Crystal record: Rh8Ag (I4/mmm)

Rh8Ag was derived from Pt8Ag (I4/mmm) by replacing Pt by Rh.

Method
Structure relaxed by r2SCAN in our DFT code. Also run on that structure: the hybrid HSE06 (our DFT code). Relaxed separately: PBEsol (our DFT code) and the machine-learned potential SevenNet-0.

Computing times, on virtual CPUs of a shared AMD EPYC server
Method | k-points | One run
r2SCAN (our DFT code) | 12×12×12 | 2.7 min on 1 CPU
r2SCAN (GPAW) | 12×12×12 | not given
PBEsol (our DFT code) | 12×12×12 | 89 s on 1 CPU
HSE06 (our DFT code) | 11×11×11 | 69 s on 16 CPUs
HSE12s (our DFT code) | 11×11×11 | 86 s on 16 CPUs
SevenNet-0 | n/a | under 1 s on 1 CPU
One run is the wall time to compute the 9-atom cell from scratch, at fixed geometry with those k-points, plus any analysis of its bands, orbitals and charges, which differs between methods.

A machine-learned potential finds that this structure, once disturbed, distorts and gains at least 136 meV per atom. HSE06 tends to make a metal's bands too wide and its moments too large, so a GGA is often nearer to measurement. The density of states is a broadened average over interpolated bands, and can be 20% or more from the value at the Fermi level itself.

Structure
The crystal is tetragonal (I4/mmm). Its primitive cell in JSON:
{"lattice_angstrom": [[0.0, 0.0, -2.6831], [4.9125, -4.9125, -1.3416], [-4.9125, -4.9125, 1.3416]], "species": ["Ag", "Rh", "Rh", "Rh", "Rh", "Rh", "Rh", "Rh", "Rh"], "fractional": [[0.0, 0.0, 0.0], [0.6721, 0.0, 0.3442], [0.3279, 0.0, 0.6558], [0.3279, 0.3442, 0.0], [0.6721, 0.6558, 0.0], [0.6674, 0.3326, 0.6674], [0.3326, 0.6674, 0.3326], [0.0, 0.6674, 0.6674], [0.0, 0.3326, 0.3326]]}

Properties
Formation energy (eV/atom): r2SCAN gives 0.267, PBEsol gives 0.285, SevenNet-0 gives 0.134
Volume per atom (Å³): r2SCAN gives 14.39, PBEsol gives 14.13, SevenNet-0 gives 14.68
Density of states at E_F (states/eV per atom): r2SCAN gives 1.36, HSE06 gives 0.82, PBEsol gives 1.45
Highest phonon at Γ (cm⁻¹): PBEsol gives 241, SevenNet-0 gives 223

It has no band gap in r2SCAN, and the states at the Fermi level are mainly Rh d. It has none in HSE06 or HSE12s either.

Stability
At 0 K, PBEsol finds it unstable, with imaginary vibration at the zone centre (down to 92i cm⁻¹). In r2SCAN it is unstable against its elements.